Crystal record: Ca4FeNi2C5 (C2/m)

The starting structure is a calculated one, made by putting other elements into a structure from the Materials Project or the Crystallography Open Database and relaxing it with the learned potential PET-OMat.

How was it computed?
Our DFT code relaxed the cell in PBEsol, with our DFT code's soft PAW datasets, plane waves to 420 eV, Gaussian smearing of 0.1 eV. That geometry also served for MGGAC (VASP). A copy was also relaxed with the machine-learned potential PET-OMat-S.

Computing times, on virtual CPUs of a shared AMD EPYC server
Method | k-points | One run
PBEsol (our DFT code) | 9×9×4 | 86 s on 2 CPUs
MGGAC (VASP) | 9×9×4 | not given
r2SCAN (our DFT code) | 9×9×4 | 1.8 min on 2 CPUs
HSE06 (our DFT code) | 9×9×4 | 3.3 min on 16 CPUs
PET-OMat-S | n/a | under 1 s on 1 CPU
PBEsol+DMFT (w2dynamics) | 10×10×10 | not given
One run is the wall time to compute the 12-atom cell from scratch, at fixed geometry with those k-points, plus any analysis of its bands, orbitals and charges, which differs between methods. DMFT's k-points and times are for primitive cells, which can have fewer atoms, and one run covers its bands and all the iterations of its loop.

The formation energy's elemental references include diamond-cubic C. MGGAC is a meta-GGA whose exchange comes from a model hole and depends on the kinetic energy density alone. Bulk Ca4FeNi2C5 was computed with parallel spins. At its relaxed geometry under PBEsol, the lower of two antiparallel starts ends about 120 meV per magnetic atom lower, so the moment, gap and stability given are not the ground state's.

Where are the atoms?
The crystal is monoclinic (C2/m). Its primitive cell in POSCAR format:
Ca4FeNi2C5
1.0
5.4912 -1.867 -0.0148
5.4912 1.867 -0.0148
-3.7288 0 8.9606
C Ca Fe Ni
5 4 1 2
Direct
0.5 0.5 0
0.3272 0.3272 0.3902
0.6728 0.6728 0.6098
0.3994 0.3994 0.3113
0.6006 0.6006 0.6887
0.1014 0.1014 0.3996
0.8986 0.8986 0.6004
0.2546 0.2546 0.8362
0.7454 0.7454 0.1638
0 0 0
0.46 0.46 0.1645
0.54 0.54 0.8355

What is known of its stability?
At 0 K, PBEsol finds no imaginary vibration at the zone centre.

What does the calculation predict?
Method | Formation energy (eV/atom) | Spin moment per atom (μB) | Volume per atom (Å³) | Bulk modulus (GPa)
PBEsol | −0.128 | 0.13 | 15.29 | 84
PET-OMat-S | −0.178 | n/a | 15.92 | 75
MGGAC | n/a | 0.21 | n/a | n/a

It has no band gap in PBEsol. Dynamical mean-field theory (PBEsol+DMFT in w2dynamics; U = 6.6 eV and J = 0.82 eV on Fe d; U = 8.5 eV and J = 0.93 eV on Ni d) describes the paramagnet at 600 K. Such results depend on U and J. The paramagnet is a metal whose quasiparticles are damped, so its mass enhancement is rough. It has a mass enhancement of 3.8 and unscreened d moments of up to 1.8 μB.